Computed properties of Co2FeIn (P4/mmm)

Co2FeIn was built from Co2FeAl (P4/mmm; itself made from CoFe by substitution) by replacing Al by In.

Method
GPAW relaxed the cell in PBE, with GPAW's PBE PAW data sets, plane waves to 650 eV, Gaussian smearing of 0.1 eV. That geometry also served for r2SCAN (VASP). A copy was also relaxed with the machine-learned potential MACE-MPA-0 and PBEsol (VASP).

Computing times, on virtual CPUs of a shared server
Method | k-points | One run
PBE (GPAW) | 13×13×7 | 2.3 min on 4 CPUs
PBEsol (VASP) | 13×13×7 | not given
r2SCAN (VASP) | 13×13×7 | not given
MACE-MPA-0 | n/a | under 1 s on 1 CPU
One run is the wall time to compute the 4-atom cell from scratch, at fixed geometry with those k-points, plus any analysis of its bands, orbitals and charges, which differs between methods.

The density of states is a broadened average over interpolated bands, and can be 20% or more from the value at the Fermi level itself. The orbitals' densities at the program's own Fermi level add up to more than the PBE density of states. Two such values in three are over 10% too low, and some by half. The Fermi velocity is from interpolated bands, which at times puts it 10 to 20% too low. Bulk Co2FeIn was computed with parallel spins. At its relaxed geometry under PBE, the lower of two antiparallel starts ends within 15 meV per magnetic atom, so the true order is left open.

Structure
The crystal is tetragonal (P4/mmm). Its primitive cell in JSON:
{"lattice_angstrom": [[2.9702, 0.0, 0.0], [0.0, 2.9702, 0.0], [0.0, 0.0, 6.0846]], "species": ["In", "Fe", "Co", "Co"], "fractional": [[0.0, 0.0, 0.5], [0.0, 0.0, 0.0], [0.5, 0.5, 0.2167], [0.5, 0.5, 0.7833]]}

Stability
At 0 K, MACE-MPA-0 finds no imaginary vibration in a supercell of 16 atoms. In PBE it is unstable against its elements.

Properties
Property | PBE | MACE-MPA-0 | r2SCAN | PBEsol
Formation energy (eV/atom) | 0.042 | 0.062 | n/a | 0.042
Spin moment per atom (μB) | 1.30 | n/a | 1.40 | 1.29
Volume per atom (Å³) | 13.42 | 13.48 | n/a | 12.78
Bulk modulus (GPa) | n/a | 146 | n/a | n/a
Density of states at E_F (states/eV per atom) | 0.37 | n/a | 0.41 | 0.36
Mean Fermi velocity (10⁵ m/s) | 4.7 | n/a | 5.2 | 4.8

It has no band gap in PBE, and the states at the Fermi level are mainly Co d.